Y8Au4MgInGa2 (P2/m)

This crystal was modelled from Y4Ag2InGa (R-3m) by replacing Ag by Au, then replacing 50% of the In by Mg in an ordered pattern.

Structure relaxed by PBEsol in the program VASP. Also run on that structure: r2SCAN (VASP). Relaxed separately: the machine-learned potential PET-MAD-S 1.6.

Computing times, on virtual CPUs of a shared Intel Xeon server
Method | k-points | One run
PBEsol (VASP) | 9×6×6 | 5.2 min on 16 CPUs
r2SCAN (VASP) | 9×6×6 | 8.6 min on 16 CPUs
PET-MAD-S 1.6 | n/a | under 1 s on 1 CPU
One run is the wall time to compute the 16-atom cell from scratch, at fixed geometry with those k-points, plus any analysis of its bands, orbitals and charges, which differs between methods.

The density of states is a broadened average over interpolated bands, and can be 20% or more from the value at the Fermi level itself. The k-mesh alone changes the proportions of a cell here by 1.1%, so axial ratios and single lattice constants are uncertain by about that much.

Method | Formation energy (eV/atom) | Volume per atom (Å³) | Bulk modulus (GPa) | Density of states within 0.4 eV of E_F (states/eV per atom)
PBEsol | −0.652 | 23.28 | n/a | 0.86
PET-MAD-S 1.6 | −0.725 | 23.84 | 70 | n/a
r2SCAN | n/a | n/a | n/a | 0.67

It has no band gap in PBEsol.

At 0 K, PET-MAD-S 1.6 finds no imaginary vibration in a supercell of 32 atoms.

The crystal is monoclinic (P2/m). Its primitive cell in extended XYZ format, in Å:
16
Lattice="5.0758 0 0 0 -8.8072 0.0213 0 2.9558 -8.3379" pbc="T T T"
Ga 2.538 1.478 -4.169
Ga 0 -2.926 -4.158
Y 0 -5.853 -5.087
Y 2.538 -1.457 -5.091
Y 0 0.002 -3.229
Y 2.538 -4.395 -3.225
Y 2.538 1.483 -7.182
Y 0 -2.901 -7.137
Y 2.538 -7.335 -1.134
Y 0 -2.95 -1.18
Au 0 -6.055 -1.803
Au 2.538 -1.369 -1.81
Au 0 0.204 -6.514
Au 2.538 -4.482 -6.507
Mg 0 0 0
In 2.538 -4.404 0.011